NaFeF3 (Cmcm)

The starting structure is Materials Project mp-1078217.

VASP relaxed the atoms and the lattice in PBE+U, with PBE PAW potentials (F, Na_pv, Fe_pv), a 520 eV cutoff, Gaussian smearing of 0.05 eV, U = 5.3 eV on Fe d and 5×4×3 k-points along the computed cell's own vectors. r2SCAN was run once at that geometry, with no U, from the same starting spins. The spins are collinear and spin–orbit coupling is left out, so no moment has an orbital part. An atom's moment is the part within a sphere round it, so the atoms' moments needn't add up to the cell's. In a test, such moments on V to Ni lay typically 0.2 to 0.4 μB from measured ordered moments. In a test, a search of spin orders like the one below ended with antiparallel spins for three in four known antiferromagnets, and with parallel ones for seven in eight ferromagnets.

Computing times, on virtual CPUs of a shared Intel Xeon server
Method | k-points | Work | Runs | Total CPU time
PBE+U (VASP) | 5×4×3 | 1 cell of 20 atoms, relaxed | 9 | 5.7 h
r2SCAN (VASP) | 5×4×3 | 1 cell of 20 atoms, fixed geometry | 1 | 66 min
A total includes any relaxation, mostly from another method's geometry, and further runs for band edges, spin states, other properties or references, whose cells and meshes can differ.

The PBE+U formation energy is against the pure elements, each relaxed by the same method but with no U on Fe. It includes the fitted corrections of Wang et al. (2021) that the Materials Project uses: −0.462 eV for each F and −2.256 eV for each Fe. In a test on known compounds, such values lay typically 0.05 eV per atom from measured enthalpies, and over 0.18 in one case of ten. It doesn't show whether the crystal is stable against other compounds.

Property | Method and value
Net spin moment of the 20-atom cell | PBE+U gives 0.00 μB, r2SCAN gives 0.00 μB
Formation energy | PBE+U gives −2.748 eV/atom
Volume | PBE+U gives 12.41 Å³ per atom

In PBE+U the state given has antiparallel spins that cancel, and a gap at the computed k-points. Its spins started with sizes of 5 μB on Fe. The cell was doubled to hold this order. The crystal was first relaxed from a start with parallel spins, and two other patterns of signs were then tried at that geometry. The lower lay 3 meV per atom of Fe below the first state, so it was relaxed in its turn and is the one given. The first had parallel spins, with a net moment of 16.00 μB for this cell. So small a difference leaves the true order open. The relaxation kept the symmetry of the atoms and their starting spins. Any distortions of under 0.02 Å were then averaged out.

The crystal is orthorhombic (Cmcm). Its 20-atom cell in JSON:
{"lattice_angstrom": [[1.586, -5.1985, 0.0], [6.3439, 0.0, 0.0], [0.0, 0.0, 7.525]], "species": ["F", "F", "F", "F", "F", "F", "F", "F", "F", "F", "F", "F", "Na", "Na", "Na", "Na", "Fe", "Fe", "Fe", "Fe"], "fractional": [[0.8363, 0.0409, 0.25], [0.1637, 0.4591, 0.75], [0.7404, 0.3149, 0.5584], [0.2596, 0.1851, 0.4416], [0.7404, 0.3149, 0.9416], [0.2596, 0.1851, 0.0584], [0.8363, 0.5409, 0.25], [0.1637, 0.9591, 0.75], [0.7404, 0.8149, 0.5584], [0.2596, 0.6851, 0.4416], [0.7404, 0.8149, 0.9416], [0.2596, 0.6851, 0.0584], [0.5033, 0.3742, 0.25], [0.4967, 0.1258, 0.75], [0.5033, 0.8742, 0.25], [0.4967, 0.6258, 0.75], [0.0, 0.0, 0.5], [0.0, 0.0, 0.0], [0.0, 0.5, 0.5], [0.0, 0.5, 0.0]]}

Spin moments in μB, in the same order of atoms:
PBE+U: 0.00 0.00 0.00 0.00 0.00 0.00 0.00 0.00 0.00 0.00 0.00 0.00 0.00 0.00 0.00 0.00 3.78 −3.78 −3.78 3.78
r2SCAN: 0.00 0.00 0.00 0.00 0.00 0.00 0.00 0.00 0.00 0.00 0.00 0.00 0.00 0.00 0.00 0.00 3.70 −3.70 −3.70 3.70

The measured lattice constant a is 3.1377 Å at 300 K (Bernal et al., 2014; one of 2 reports), while PBE+U gives 3.172 Å. The measured lattice constant c is 7.4587 Å (quoted by Crichton et al., 2014; one of 2 reports), while PBE+U gives 7.525 Å. The measured lattice constant b is 10.2087 Å (quoted by Crichton et al., 2014; one of 2 reports), while PBE+U gives 10.397 Å.